Crystal record: CaYS2 (R-3m)

The starting structure is a calculated one from the Alexandria database (agm003615701).

Structure relaxed by r2SCAN in our DFT code. Relaxed separately: PBEsol (our DFT code).

Computing times, on virtual CPUs of a shared AMD EPYC server
Method | k-points | One run
r2SCAN (our DFT code) | 10×10×10 | 34 s on 1 CPU
PBEsol (our DFT code) | 10×10×10 | 31 s on 1 CPU
SCAN (GPAW) | 10×10×10 | not given
OFR2 (VASP) | 10×10×10 | not given
HSE06 (our DFT code) | 8×8×8 | 69 s on 4 CPUs
One run is the wall time to compute the 4-atom cell from scratch, at fixed geometry with those k-points, plus any analysis of its bands, orbitals and charges, which differs between methods.

The formation energy's elemental references include the S8 molecule. The plasma energy is the unscreened one, from the bands' slopes on the Fermi surface, which was sampled on a fine grid of its own, and not on the k-mesh. It is not the plasmon's energy, which is shifted by transitions between bands. Among metals that have been measured, Drude fits to optical data mostly come within 10% of such values for simple and noble metals. They are up to about 40% lower for transition metals and their compounds, and lower still for strongly correlated ones. The mean over directions is a root mean square. The resistivity is only the part that phonons cause in a perfect, ordered crystal, by the Boltzmann equation with harmonic phonons and no thermal expansion. In tests, half of 74 compounds measured 1.1 to 2 times r2SCAN's value, or 1.2 to 2.1 times PBEsol's, in part from their defects. A quarter measured more, carbides often several times as much, and a few about a third less than was computed. The mean over directions is the inverse of the mean conductivity, and is near a polycrystal's value.

Property | r2SCAN | PBEsol
Formation energy (eV/atom) | −2.376 | −2.181
Volume per atom (Å³) | 21.86 | 21.09
Resistivity from phonons at 300 K (mean over directions), in μΩ cm | 22.3 | 19.6
Drude plasma energy (mean over directions), in eV | 4.70 | 4.81

It has no band gap in r2SCAN, and the states at the Fermi level are mainly Y d. It has none in HSE06 either.

At 0 K, r2SCAN finds no imaginary vibration in a supercell of 256 atoms.

data_CaYS2
_symmetry_space_group_name_H-M 'R-3m'
_symmetry_Int_Tables_number 166
_cell_length_a 3.935
_cell_length_b 3.935
_cell_length_c 19.562
_cell_angle_alpha 90
_cell_angle_beta 90
_cell_angle_gamma 120
loop_
_atom_site_label
_atom_site_fract_x
_atom_site_fract_y
_atom_site_fract_z
S1 0 0 0.2485
Ca1 0 0 0
Y1 0 0 0.5